Relaxed structures: GeH3Cl

Biaxial strain was applied to GeH3Cl in the (001) plane. Positive strain is tensile. Indices refer to the conventional cell of the ordered crystal (Cmc21). The atoms and the rest of the lattice relaxed, so that the only stress is the imposed one.

GeH3Cl (Cmc21), relaxed in LDA (CP2K):
{"group": "Cmc2_1", "cell": {"a": 6.666, "b": 5.199, "c": 7.813}, "sites": [["Cl", "4a", 0, 0.1688, 0.7218], ["Ge", "4a", 0, 0.4568, 0.9354], ["H", "4a", 0, 0.2942, 0.3371], ["H", "8b", 0.1912, 0.3871, 0.0267]]}

GeH3Cl (Cmc21), -2% biaxial strain in the (001) plane, relaxed in HSE06+D3 (VASP):
{"group": "Cmc2_1", "cell": {"a": 7.088, "b": 5.484, "c": 8.514}, "sites": [["Cl", "4a", 0, 0.177, 0.7316], ["Ge", "4a", 0, 0.4355, 0.9287], ["H", "4a", 0, 0.3161, 0.351], ["H", "8b", 0.1789, 0.3762, 0.0182]]}

GeH3Cl (Cmc21), -2% biaxial strain in the (001) plane, relaxed in rVV10 (our DFT code):
{"group": "Cmc2_1", "cell": {"a": 6.782, "b": 5.334, "c": 8.38}, "sites": [["Cl", "4a", 0, 0.1702, 0.2731], ["Ge", "4a", 0, 0.4465, 0.0681], ["H", "4a", 0, 0.2997, 0.6533], ["H", "8b", 0.1899, 0.3802, 0.9789]]}

GeH3Cl (Cmc21), -2% biaxial strain in the (001) plane, relaxed in r2SCAN+D3(BJ) (our DFT code):
{"group": "Cmc2_1", "cell": {"a": 6.849, "b": 5.392, "c": 8.397}, "sites": [["Cl", "4a", 0, 0.1746, 0.2698], ["Ge", "4a", 0, 0.4418, 0.0701], ["H", "4a", 0, 0.3084, 0.6516], ["H", "8b", 0.1852, 0.3803, 0.9804]]}

GeH3Cl (Cmc21), -2% biaxial strain in the (001) plane, relaxed in LDA (CP2K):
{"group": "Cmc2_1", "cell": {"a": 6.542, "b": 5.095, "c": 7.961}, "sites": [["Cl", "4a", 0, 0.1704, 0.2784], ["Ge", "4a", 0, 0.4565, 0.0647], ["H", "4a", 0, 0.2863, 0.6577], ["H", "8b", 0.1944, 0.3821, 0.9758]]}

GeH3Cl (Cmc21), -1% biaxial strain in the (001) plane, relaxed in HSE06+D3 (VASP):
{"group": "Cmc2_1", "cell": {"a": 7.16, "b": 5.54, "c": 8.449}, "sites": [["Cl", "4a", 0, 0.1766, 0.2684], ["Ge", "4a", 0, 0.4353, 0.0713], ["H", "4a", 0, 0.32, 0.651], ["H", "8b", 0.1772, 0.3778, 0.9808]]}

GeH3Cl (Cmc21), -1% biaxial strain in the (001) plane, relaxed in rVV10 (our DFT code):
{"group": "Cmc2_1", "cell": {"a": 6.851, "b": 5.389, "c": 8.291}, "sites": [["Cl", "4a", 0, 0.1691, 0.273], ["Ge", "4a", 0, 0.4467, 0.0681], ["H", "4a", 0, 0.3037, 0.6561], ["H", "8b", 0.1881, 0.3828, 0.9775]]}

GeH3Cl (Cmc21), -1% biaxial strain in the (001) plane, relaxed in r2SCAN+D3(BJ) (our DFT code):
{"group": "Cmc2_1", "cell": {"a": 6.919, "b": 5.447, "c": 8.32}, "sites": [["Cl", "4a", 0, 0.174, 0.7304], ["Ge", "4a", 0, 0.4421, 0.9299], ["H", "4a", 0, 0.3119, 0.3459], ["H", "8b", 0.1835, 0.3828, 0.0207]]}

GeH3Cl (Cmc21), -1% biaxial strain in the (001) plane, relaxed in LDA (CP2K):
{"group": "Cmc2_1", "cell": {"a": 6.609, "b": 5.147, "c": 7.881}, "sites": [["Cl", "4a", 0, 0.169, 0.2782], ["Ge", "4a", 0, 0.4564, 0.0647], ["H", "4a", 0, 0.2908, 0.6606], ["H", "8b", 0.1926, 0.3846, 0.9744]]}

GeH3Cl (Cmc21), +1% biaxial strain in the (001) plane, relaxed in HSE06+D3 (VASP):
{"group": "Cmc2_1", "cell": {"a": 7.304, "b": 5.652, "c": 8.341}, "sites": [["Cl", "4a", 0, 0.1772, 0.2685], ["Ge", "4a", 0, 0.4348, 0.0713], ["H", "4a", 0, 0.3266, 0.6541], ["H", "8b", 0.1739, 0.3805, 0.9792]]}

GeH3Cl (Cmc21), +1% biaxial strain in the (001) plane, relaxed in rVV10 (our DFT code):
{"group": "Cmc2_1", "cell": {"a": 6.99, "b": 5.497, "c": 8.141}, "sites": [["Cl", "4a", 0, 0.1681, 0.7272], ["Ge", "4a", 0, 0.447, 0.932], ["H", "4a", 0, 0.3109, 0.3389], ["H", "8b", 0.1847, 0.3873, 0.0248]]}

GeH3Cl (Cmc21), +1% biaxial strain in the (001) plane, relaxed in r2SCAN+D3(BJ) (our DFT code):
{"group": "Cmc2_1", "cell": {"a": 7.059, "b": 5.557, "c": 8.195}, "sites": [["Cl", "4a", 0, 0.1735, 0.7305], ["Ge", "4a", 0, 0.4416, 0.9299], ["H", "4a", 0, 0.3192, 0.3419], ["H", "8b", 0.18, 0.3861, 0.0227]]}

GeH3Cl (Cmc21), +1% biaxial strain in the (001) plane, relaxed in LDA (CP2K):
{"group": "Cmc2_1", "cell": {"a": 6.742, "b": 5.251, "c": 7.746}, "sites": [["Cl", "4a", 0, 0.1686, 0.2783], ["Ge", "4a", 0, 0.4565, 0.0645], ["H", "4a", 0, 0.2982, 0.6651], ["H", "8b", 0.1891, 0.3887, 0.9722]]}

GeH3Cl (Cmc21), +2% biaxial strain in the (001) plane, relaxed in HSE06+D3 (VASP):
{"group": "Cmc2_1", "cell": {"a": 7.377, "b": 5.708, "c": 8.293}, "sites": [["Cl", "4a", 0, 0.1787, 0.7319], ["Ge", "4a", 0, 0.4362, 0.9287], ["H", "4a", 0, 0.3285, 0.3441], ["H", "8b", 0.1723, 0.3838, 0.0215]]}

GeH3Cl (Cmc21), +2% biaxial strain in the (001) plane, relaxed in rVV10 (our DFT code):
{"group": "Cmc2_1", "cell": {"a": 7.059, "b": 5.552, "c": 8.08}, "sites": [["Cl", "4a", 0, 0.1682, 0.2728], ["Ge", "4a", 0, 0.4468, 0.0681], ["H", "4a", 0, 0.3144, 0.663], ["H", "8b", 0.183, 0.389, 0.9742]]}

GeH3Cl (Cmc21), +2% biaxial strain in the (001) plane, relaxed in r2SCAN+D3(BJ) (our DFT code):
{"group": "Cmc2_1", "cell": {"a": 7.129, "b": 5.612, "c": 8.146}, "sites": [["Cl", "4a", 0, 0.1742, 0.7306], ["Ge", "4a", 0, 0.4417, 0.9299], ["H", "4a", 0, 0.3222, 0.3403], ["H", "8b", 0.1783, 0.3878, 0.0234]]}

GeH3Cl (Cmc21), +2% biaxial strain in the (001) plane, relaxed in LDA (CP2K):
{"group": "Cmc2_1", "cell": {"a": 6.809, "b": 5.303, "c": 7.69}, "sites": [["Cl", "4a", 0, 0.1693, 0.2784], ["Ge", "4a", 0, 0.4568, 0.0644], ["H", "4a", 0, 0.3013, 0.6669], ["H", "8b", 0.1875, 0.3907, 0.9713]]}

GeH3Cl (Cmc21), +2% biaxial strain in the (001) plane, other dimensions held, relaxed in HSE06+D3 (VASP):
{"group": "Cmc2_1", "cell": {"a": 7.377, "b": 5.708, "c": 8.392}, "sites": [["Cl", "4a", 0, 0.1815, 0.7323], ["Ge", "4a", 0, 0.4363, 0.9286], ["H", "4a", 0, 0.3271, 0.3466], ["H", "8b", 0.1722, 0.3827, 0.0201]]}

GeH3Cl (Cmc21), +2% biaxial strain in the (001) plane, other dimensions held, relaxed in rVV10 (our DFT code):
{"group": "Cmc2_1", "cell": {"a": 7.059, "b": 5.552, "c": 8.211}, "sites": [["Cl", "4a", 0, 0.1719, 0.2721], ["Ge", "4a", 0, 0.4466, 0.0684], ["H", "4a", 0, 0.3125, 0.6594], ["H", "8b", 0.1828, 0.3876, 0.9762]]}

GeH3Cl (Cmc21), +2% biaxial strain in the (001) plane, other dimensions held, relaxed in r2SCAN+D3(BJ) (our DFT code):
{"group": "Cmc2_1", "cell": {"a": 7.129, "b": 5.612, "c": 8.255}, "sites": [["Cl", "4a", 0, 0.1772, 0.7312], ["Ge", "4a", 0, 0.4415, 0.9296], ["H", "4a", 0, 0.3207, 0.3431], ["H", "8b", 0.1783, 0.3866, 0.0219]]}

GeH3Cl (Cmc21), +2% biaxial strain in the (001) plane, other dimensions held, relaxed in LDA (CP2K):
{"group": "Cmc2_1", "cell": {"a": 6.809, "b": 5.303, "c": 7.806}, "sites": [["Cl", "4a", 0, 0.1727, 0.2777], ["Ge", "4a", 0, 0.4566, 0.0649], ["H", "4a", 0, 0.2994, 0.6635], ["H", "8b", 0.1873, 0.3895, 0.9731]]}
